Pb2HgZnS4 (P3m1)

Pb2HgZnS4 was built from Cd2HgZnS4 (P3m1; itself made from ZnS by substitution) by replacing Cd by Pb.

HSE06: hybrid DFT (our DFT code), gave the structure
r2SCAN: meta-GGA DFT (our DFT code), relaxed for itself
MACE-MPA-0: machine-learned potential, relaxed for itself

Computing times, on virtual CPUs of a shared Intel Xeon server
Method | k-points | One run
HSE06 (our DFT code) | 6×6×2 | 2.6 min on 2 CPUs
r2SCAN (our DFT code) | 8×8×2 | 97 s on 1 CPU
GLLB-SC (GPAW) | 8×8×2 | not given
HISS (our DFT code) | 6×6×2 | 2.4 min on 2 CPUs
MACE-MPA-0 | n/a | under 1 s on 1 CPU
One run is the wall time to compute the 8-atom cell from scratch, at fixed geometry with those k-points, plus any analysis of its bands, orbitals and charges, which differs between methods. Semilocal runs correct the energies, forces and stresses of HSE06 (our DFT code) and HISS (our DFT code) for a coarse k-mesh, and a single run's time leaves them out.

A machine-learned potential finds that this structure, once disturbed, distorts and gains at least 79 meV per atom. Spin-orbit coupling is left out of the properties listed below, though the crystal holds Hg and Pb. The formation energy's elemental references include the S8 molecule. The HSE06 k-mesh is coarse, which can put its gap about 0.05 eV off.

{"space_group": "P3m1 (No. 156)", "abc_angstrom": [4.085, 4.085, 15.671], "angles": [90, 90, 120], "sites": [["S", "1c", 0.6667, 0.3333, 0.9297], ["S", "1b", 0.3333, 0.6667, 0.4493], ["S", "1a", 0, 0, 0.6393], ["S", "1a", 0, 0, 0.2239], ["Zn", "1a", 0, 0, 0.4816], ["Pb", "1c", 0.6667, 0.3333, 0.7279], ["Pb", "1a", 0, 0, 0.0202], ["Hg", "1b", 0.3333, 0.6667, 0.2782]]}

Property | HSE06 | r2SCAN | MACE-MPA-0
Band gap (eV) | 1.42 | 0.88 | n/a
Formation energy (eV/atom) | −0.450 | −0.497 | −0.375
Volume per atom (Å³) | 28.31 | 28.00 | 28.93
Harmonic-mean hole mass (m_e) | n/a | 0.39 | n/a

In HSE06 the gap is indirect. GLLB-SC in the program GPAW disagrees on the band gap, giving 1.89 eV. LMBJ in the program VASP has no result, as it failed a test of convergence.

At 0 K, HSE06 finds a vibration that is very soft or unstable.